Relaxed structures: CoNi2Cu

Films of CoNi2Cu with (110) faces were cut to different thicknesses. Each has the bulk's composition, and bare surfaces. The in-plane lattice was held at the bulk's, and all atoms relaxed.

The (110) surface of CoNi2Cu (P4/mmm), 3.5 Å film, spin-polarized, relaxed in PBEsol:
8
Lattice="6.9564 0 0 0 3.4914 0 0 0 14.7457" pbc="T T F"
Cu 3.478 1.746 6.498
Ni 1.709 0 6.552
Ni 5.247 0 6.552
Co 0 1.746 6.607
Co 0 0 8.139
Cu 3.478 0 8.248
Ni 1.709 1.746 8.194
Ni 5.247 1.746 8.194

The (110) surface of CoNi2Cu (P4/mmm), 3.5 Å film, spin-polarized, relaxed in r2SCAN:
8
Lattice="6.9862 0 0 0 3.5108 0 0 0 14.7457" pbc="T T F"
Cu 3.493 1.755 6.501
Ni 1.705 0 6.555
Ni 5.282 0 6.555
Co 0 1.755 6.554
Co 0 0 8.192
Cu 3.493 0 8.245
Ni 1.705 1.755 8.19
Ni 5.282 1.755 8.19

The (110) surface of CoNi2Cu (P4/mmm), 5.2 Å film, spin-polarized, relaxed in PBEsol:
12
Lattice="6.9564 0 0 0 3.4914 0 0 0 16.4914" pbc="T T F"
Ni 1.678 0 6.539
Ni 5.279 0 6.539
Cu 3.478 1.746 6.477
Co 0 1.746 6.585
Co 0 0 8.246
Cu 3.478 0 8.246
Ni 1.715 1.746 8.246
Ni 5.242 1.746 8.246
Co 0 1.746 9.907
Ni 1.678 0 9.952
Ni 5.279 0 9.952
Cu 3.478 1.746 10.014

The (110) surface of CoNi2Cu (P4/mmm), 5.2 Å film, spin-polarized, relaxed in r2SCAN:
12
Lattice="6.9862 0 0 0 3.5108 0 0 0 16.4914" pbc="T T F"
Ni 1.7 0 6.543
Ni 5.286 0 6.543
Co 0 1.755 6.536
Cu 3.493 1.755 6.479
Co 0 0 8.246
Cu 3.493 0 8.246
Ni 1.713 1.755 8.246
Ni 5.273 1.755 8.246
Ni 1.7 0 9.948
Ni 5.286 0 9.948
Co 0 1.755 9.955
Cu 3.493 1.755 10.012

The (110) surface of CoNi2Cu (P4/mmm), 7.0 Å film, spin-polarized, relaxed in PBEsol:
16
Lattice="6.9564 0 0 0 3.4914 0 0 0 18.237" pbc="T T F"
Ni 1.684 0 6.544
Ni 5.272 0 6.544
Cu 3.478 1.746 6.476
Co 0 1.746 6.606
Co 0 0 8.213
Cu 3.478 0 8.219
Ni 1.708 1.746 8.243
Ni 5.248 1.746 8.243
Ni 1.708 0 9.994
Ni 5.248 0 9.994
Co 0 1.746 10.025
Cu 3.478 1.746 10.018
Co 0 0 11.631
Ni 1.684 1.746 11.693
Ni 5.272 1.746 11.693
Cu 3.478 0 11.761

The (110) surface of CoNi2Cu (P4/mmm), 7.0 Å film, spin-polarized, relaxed in r2SCAN:
16
Lattice="6.9862 0 0 0 3.5108 0 0 0 18.237" pbc="T T F"
Ni 1.702 0 6.541
Ni 5.284 0 6.541
Co 0 1.755 6.53
Cu 3.493 1.755 6.477
Co 0 0 8.228
Cu 3.493 0 8.226
Ni 1.706 1.755 8.231
Ni 5.28 1.755 8.231
Ni 1.706 0 10.006
Ni 5.28 0 10.006
Co 0 1.755 10.01
Cu 3.493 1.755 10.011
Co 0 0 11.707
Ni 1.702 1.755 11.696
Ni 5.284 1.755 11.696
Cu 3.493 0 11.76
